Relaxed structures: Sn3SiGe4

Hydrostatic pressure was applied to Sn3SiGe4. The atoms and the lattice relaxed at each pressure.

Sn3SiGe4 (Cm), relaxed in r2SCAN (our DFT code):
{"group": "Cm", "cell": {"a": 14.136, "b": 4.221, "c": 7.347, "beta": 99.91}, "sites": [["Ge", "2a", 0.0066, 0.5, 0.5022], ["Ge", "2a", 0.1841, 0.5, 0.5622], ["Ge", "2a", 0.2408, 0, 0.7483], ["Ge", "2a", 0.2443, 0.5, 0.2475], ["Si", "2a", 0.1967, 0, 0.065], ["Sn", "2a", 0.0117, 0, 0.0043], ["Sn", "2a", 0.4308, 0, 0.7977], ["Sn", "2a", 0.435, 0.5, 0.3227]]}

Sn3SiGe4 (Cm), relaxed in HSE06 (our DFT code):
{"group": "Cm", "cell": {"a": 14.121, "b": 4.226, "c": 7.342, "beta": 99.95}, "sites": [["Ge", "2a", 0.0064, 0.5, 0.502], ["Ge", "2a", 0.1846, 0.5, 0.5623], ["Ge", "2a", 0.2407, 0, 0.7483], ["Ge", "2a", 0.2441, 0.5, 0.2473], ["Si", "2a", 0.1967, 0, 0.0651], ["Sn", "2a", 0.0116, 0, 0.0042], ["Sn", "2a", 0.4309, 0, 0.7982], ["Sn", "2a", 0.435, 0.5, 0.3225]]}

Sn3SiGe4 (Cm), relaxed in LDA (CP2K):
{"group": "Cm", "cell": {"a": 13.869, "b": 4.151, "c": 7.219, "beta": 99.93}, "sites": [["Ge", "2a", 0.0064, 0.5, 0.502], ["Ge", "2a", 0.1846, 0.5, 0.5624], ["Ge", "2a", 0.2411, 0, 0.7482], ["Ge", "2a", 0.2444, 0.5, 0.2479], ["Si", "2a", 0.1963, 0, 0.065], ["Sn", "2a", 0.0105, 0, 0.0038], ["Sn", "2a", 0.4315, 0, 0.7986], ["Sn", "2a", 0.4353, 0.5, 0.3222]]}

Sn3SiGe4 (Cm), at 0.5 GPa, relaxed in r2SCAN (our DFT code):
{"group": "Cm", "cell": {"a": 14.098, "b": 4.209, "c": 7.325, "beta": 99.91}, "sites": [["Ge", "2a", 0.0066, 0.5, 0.5022], ["Ge", "2a", 0.1842, 0.5, 0.5622], ["Ge", "2a", 0.2407, 0, 0.7483], ["Ge", "2a", 0.2442, 0.5, 0.2476], ["Si", "2a", 0.1968, 0, 0.0651], ["Sn", "2a", 0.0118, 0, 0.0044], ["Sn", "2a", 0.4307, 0, 0.7976], ["Sn", "2a", 0.4349, 0.5, 0.3227]]}

Sn3SiGe4 (Cm), at 0.5 GPa, relaxed in PBEsol (our DFT code):
{"group": "Cm", "cell": {"a": 14.095, "b": 4.188, "c": 7.301, "beta": 99.83}, "sites": [["Ge", "2a", 0.0072, 0.5, 0.5022], ["Ge", "2a", 0.1845, 0.5, 0.5623], ["Ge", "2a", 0.2404, 0, 0.7484], ["Ge", "2a", 0.2439, 0.5, 0.2475], ["Si", "2a", 0.1972, 0, 0.0654], ["Sn", "2a", 0.0126, 0, 0.0049], ["Sn", "2a", 0.43, 0, 0.7971], ["Sn", "2a", 0.4342, 0.5, 0.3223]]}

Sn3SiGe4 (Cm), at 0.5 GPa, relaxed in HSE06 (our DFT code):
{"group": "Cm", "cell": {"a": 14.085, "b": 4.214, "c": 7.321, "beta": 99.94}, "sites": [["Ge", "2a", 0.0065, 0.5, 0.502], ["Ge", "2a", 0.1846, 0.5, 0.5623], ["Ge", "2a", 0.2407, 0, 0.7483], ["Ge", "2a", 0.244, 0.5, 0.2474], ["Si", "2a", 0.1968, 0, 0.0652], ["Sn", "2a", 0.0117, 0, 0.0042], ["Sn", "2a", 0.4308, 0, 0.7981], ["Sn", "2a", 0.4348, 0.5, 0.3224]]}

Sn3SiGe4 (Cm), at 0.5 GPa, relaxed in LDA (CP2K):
{"group": "Cm", "cell": {"a": 13.833, "b": 4.14, "c": 7.199, "beta": 99.93}, "sites": [["Ge", "2a", 0.0064, 0.5, 0.5021], ["Ge", "2a", 0.1846, 0.5, 0.5623], ["Ge", "2a", 0.2411, 0, 0.7481], ["Ge", "2a", 0.2444, 0.5, 0.2479], ["Si", "2a", 0.1964, 0, 0.0651], ["Sn", "2a", 0.0106, 0, 0.0039], ["Sn", "2a", 0.4314, 0, 0.7985], ["Sn", "2a", 0.4352, 0.5, 0.3222]]}

Sn3SiGe4 (Cm), at 1 GPa, relaxed in r2SCAN (our DFT code):
{"group": "Cm", "cell": {"a": 14.063, "b": 4.196, "c": 7.304, "beta": 99.91}, "sites": [["Ge", "2a", 0.0067, 0.5, 0.5021], ["Ge", "2a", 0.1842, 0.5, 0.5622], ["Ge", "2a", 0.2406, 0, 0.7482], ["Ge", "2a", 0.2442, 0.5, 0.2477], ["Si", "2a", 0.1969, 0, 0.0652], ["Sn", "2a", 0.0119, 0, 0.0044], ["Sn", "2a", 0.4306, 0, 0.7975], ["Sn", "2a", 0.4348, 0.5, 0.3227]]}

Sn3SiGe4 (Cm), at 1 GPa, relaxed in PBEsol (our DFT code):
{"group": "Cm", "cell": {"a": 14.059, "b": 4.175, "c": 7.28, "beta": 99.82}, "sites": [["Ge", "2a", 0.0073, 0.5, 0.5022], ["Ge", "2a", 0.1846, 0.5, 0.5623], ["Ge", "2a", 0.2403, 0, 0.7484], ["Ge", "2a", 0.2438, 0.5, 0.2475], ["Si", "2a", 0.1974, 0, 0.0655], ["Sn", "2a", 0.0127, 0, 0.0049], ["Sn", "2a", 0.4299, 0, 0.797], ["Sn", "2a", 0.4341, 0.5, 0.3222]]}

Sn3SiGe4 (Cm), at 1 GPa, relaxed in HSE06 (our DFT code):
{"group": "Cm", "cell": {"a": 14.051, "b": 4.202, "c": 7.3, "beta": 99.94}, "sites": [["Ge", "2a", 0.0066, 0.5, 0.502], ["Ge", "2a", 0.1847, 0.5, 0.5623], ["Ge", "2a", 0.2406, 0, 0.7482], ["Ge", "2a", 0.244, 0.5, 0.2474], ["Si", "2a", 0.1969, 0, 0.0653], ["Sn", "2a", 0.0118, 0, 0.0043], ["Sn", "2a", 0.4307, 0, 0.798], ["Sn", "2a", 0.4347, 0.5, 0.3224]]}

Sn3SiGe4 (Cm), at 1 GPa, relaxed in LDA (CP2K):
{"group": "Cm", "cell": {"a": 13.799, "b": 4.128, "c": 7.18, "beta": 99.93}, "sites": [["Ge", "2a", 0.0065, 0.5, 0.502], ["Ge", "2a", 0.1846, 0.5, 0.5623], ["Ge", "2a", 0.241, 0, 0.748], ["Ge", "2a", 0.2443, 0.5, 0.248], ["Si", "2a", 0.1965, 0, 0.0651], ["Sn", "2a", 0.0107, 0, 0.0039], ["Sn", "2a", 0.4313, 0, 0.7984], ["Sn", "2a", 0.4351, 0.5, 0.3222]]}

Sn3SiGe4 (Cm), at 1.5 GPa, relaxed in r2SCAN (our DFT code):
{"group": "Cm", "cell": {"a": 14.03, "b": 4.185, "c": 7.284, "beta": 99.9}, "sites": [["Ge", "2a", 0.0068, 0.5, 0.5021], ["Ge", "2a", 0.1843, 0.5, 0.5622], ["Ge", "2a", 0.2405, 0, 0.7482], ["Ge", "2a", 0.2441, 0.5, 0.2477], ["Si", "2a", 0.1971, 0, 0.0653], ["Sn", "2a", 0.012, 0, 0.0044], ["Sn", "2a", 0.4304, 0, 0.7974], ["Sn", "2a", 0.4347, 0.5, 0.3227]]}

Sn3SiGe4 (Cm), at 1.5 GPa, relaxed in PBEsol (our DFT code):
{"group": "Cm", "cell": {"a": 14.024, "b": 4.163, "c": 7.26, "beta": 99.82}, "sites": [["Ge", "2a", 0.0073, 0.5, 0.5021], ["Ge", "2a", 0.1846, 0.5, 0.5623], ["Ge", "2a", 0.2402, 0, 0.7483], ["Ge", "2a", 0.2437, 0.5, 0.2476], ["Si", "2a", 0.1975, 0, 0.0656], ["Sn", "2a", 0.0128, 0, 0.005], ["Sn", "2a", 0.4298, 0, 0.7969], ["Sn", "2a", 0.434, 0.5, 0.3222]]}

Sn3SiGe4 (Cm), at 1.5 GPa, relaxed in HSE06 (our DFT code):
{"group": "Cm", "cell": {"a": 14.018, "b": 4.19, "c": 7.28, "beta": 99.94}, "sites": [["Ge", "2a", 0.0067, 0.5, 0.5019], ["Ge", "2a", 0.1847, 0.5, 0.5623], ["Ge", "2a", 0.2405, 0, 0.7482], ["Ge", "2a", 0.2439, 0.5, 0.2475], ["Si", "2a", 0.1971, 0, 0.0654], ["Sn", "2a", 0.0119, 0, 0.0043], ["Sn", "2a", 0.4306, 0, 0.7979], ["Sn", "2a", 0.4346, 0.5, 0.3224]]}

Sn3SiGe4 (Cm), at 1.5 GPa, relaxed in LDA (CP2K):
{"group": "Cm", "cell": {"a": 13.766, "b": 4.117, "c": 7.161, "beta": 99.93}, "sites": [["Ge", "2a", 0.0066, 0.5, 0.502], ["Ge", "2a", 0.1847, 0.5, 0.5623], ["Ge", "2a", 0.2409, 0, 0.748], ["Ge", "2a", 0.2443, 0.5, 0.2481], ["Si", "2a", 0.1966, 0, 0.0652], ["Sn", "2a", 0.0107, 0, 0.004], ["Sn", "2a", 0.4311, 0, 0.7983], ["Sn", "2a", 0.435, 0.5, 0.3222]]}

Sn3SiGe4 (Cm), at 2 GPa, relaxed in r2SCAN (our DFT code):
{"group": "Cm", "cell": {"a": 13.997, "b": 4.173, "c": 7.265, "beta": 99.9}, "sites": [["Ge", "2a", 0.0069, 0.5, 0.5021], ["Ge", "2a", 0.1843, 0.5, 0.5622], ["Ge", "2a", 0.2405, 0, 0.7481], ["Ge", "2a", 0.2441, 0.5, 0.2478], ["Si", "2a", 0.1972, 0, 0.0654], ["Sn", "2a", 0.0121, 0, 0.0045], ["Sn", "2a", 0.4303, 0, 0.7973], ["Sn", "2a", 0.4346, 0.5, 0.3226]]}

Sn3SiGe4 (Cm), at 2 GPa, relaxed in PBEsol (our DFT code):
{"group": "Cm", "cell": {"a": 13.991, "b": 4.15, "c": 7.24, "beta": 99.82}, "sites": [["Ge", "2a", 0.0074, 0.5, 0.5021], ["Ge", "2a", 0.1846, 0.5, 0.5623], ["Ge", "2a", 0.2402, 0, 0.7483], ["Ge", "2a", 0.2437, 0.5, 0.2477], ["Si", "2a", 0.1977, 0, 0.0656], ["Sn", "2a", 0.0129, 0, 0.0051], ["Sn", "2a", 0.4296, 0, 0.7968], ["Sn", "2a", 0.4339, 0.5, 0.3221]]}

Sn3SiGe4 (Cm), at 2 GPa, relaxed in HSE06 (our DFT code):
{"group": "Cm", "cell": {"a": 13.986, "b": 4.179, "c": 7.261, "beta": 99.93}, "sites": [["Ge", "2a", 0.0068, 0.5, 0.5019], ["Ge", "2a", 0.1847, 0.5, 0.5623], ["Ge", "2a", 0.2404, 0, 0.7482], ["Ge", "2a", 0.2439, 0.5, 0.2476], ["Si", "2a", 0.1972, 0, 0.0655], ["Sn", "2a", 0.012, 0, 0.0043], ["Sn", "2a", 0.4304, 0, 0.7978], ["Sn", "2a", 0.4346, 0.5, 0.3224]]}

Sn3SiGe4 (Cm), at 2 GPa, relaxed in LDA (CP2K):
{"group": "Cm", "cell": {"a": 13.735, "b": 4.106, "c": 7.143, "beta": 99.92}, "sites": [["Ge", "2a", 0.0066, 0.5, 0.502], ["Ge", "2a", 0.1847, 0.5, 0.5623], ["Ge", "2a", 0.2409, 0, 0.7479], ["Ge", "2a", 0.2442, 0.5, 0.2481], ["Si", "2a", 0.1967, 0, 0.0653], ["Sn", "2a", 0.0108, 0, 0.004], ["Sn", "2a", 0.431, 0, 0.7982], ["Sn", "2a", 0.435, 0.5, 0.3222]]}
